Orthorhombic LaNdNi4Ge2Sb2 from first principles

This crystal was modelled from LaNi2GeSb (P4/nmm) by replacing 50% of the La by Nd in an ordered pattern.

VASP relaxed the cell in PBEsol, with PBE PAW potentials (Ni, Ge_d, Sb, La, Nd), a 500 eV cutoff, Gaussian smearing of 0.1 eV. That geometry also served for vdW-DF2 (VASP). A copy was also relaxed with the machine-learned potential SevenNet-l3i5.

Computing times, on virtual CPUs of a shared Intel Xeon server
Method | k-points | One run
PBEsol (VASP) | 5×5×5 | not given
vdW-DF2 (VASP) | 5×5×5 | not given
SevenNet-l3i5 | n/a | 1.3 s on 1 CPU
PBEsol+DMFT (w2dynamics) | 6×6×6 | 24 min on 16 CPUs
One run is the wall time to compute the 20-atom cell from scratch, at fixed geometry with those k-points, plus any analysis of its bands, orbitals and charges, which differs between methods. DMFT's k-points and times are for primitive cells, which can have fewer atoms, and one run covers its bands and all the iterations of its loop.

PBEsol: Without U the 4f levels lie too near the Fermi level. vdW-DF2: Without U the 4f levels lie too near the Fermi level. vdW-DF2 is the second nonlocal van der Waals functional, made for molecules. The density of states is a broadened average over interpolated bands, and can be 20% or more from the value at the Fermi level itself. The spins were started parallel, and another order may lie lower.

data_LaNdNi4Ge2Sb2
_symmetry_space_group_name_H-M 'Imma'
_symmetry_Int_Tables_number 74
_cell_length_a 6.011
_cell_length_b 6.013
_cell_length_c 19.685
_cell_angle_alpha 90
_cell_angle_beta 90
_cell_angle_gamma 90
loop_
_atom_site_label
_atom_site_fract_x
_atom_site_fract_y
_atom_site_fract_z
Ni1 0.25 0.0042 0.75
Ni2 0 0.25 0.4437
Ni3 0 0.75 0.0534
Ge1 0.2556 0 0
Sb1 0 0.25 0.3168
Sb2 0 0.75 0.1807
Nd1 0 0.25 0.6201
La1 0 0.25 0.1193

Property | PBEsol | SevenNet-l3i5 | vdW-DF2
Formation energy (eV/atom) | −0.755 | −0.731 | n/a
Spin moment per atom (μB) | 0.33 | n/a | 0.34
Volume per atom (Å³) | 17.79 | 18.61 | n/a
Density of states within 0.4 eV of E_F (states/eV per atom) | 1.07 | n/a | 0.74

It has no band gap in PBEsol, and the states at the Fermi level are mainly Nd f and Ni d. Dynamical mean-field theory (PBEsol+DMFT in w2dynamics; U = 8.5 eV and J = 0.93 eV on Ni d; a static U of 2 eV on Sb p; no 4f states) describes the paramagnet at 600 K. Such results depend on U and J, and some true Mott insulators stay metals. The paramagnet is a Fermi liquid. It has a mass enhancement of 1.2 and no large unscreened d moment.

At 0 K, SevenNet-l3i5 finds it unstable, with imaginary vibration at the zone centre (down to 44i cm⁻¹).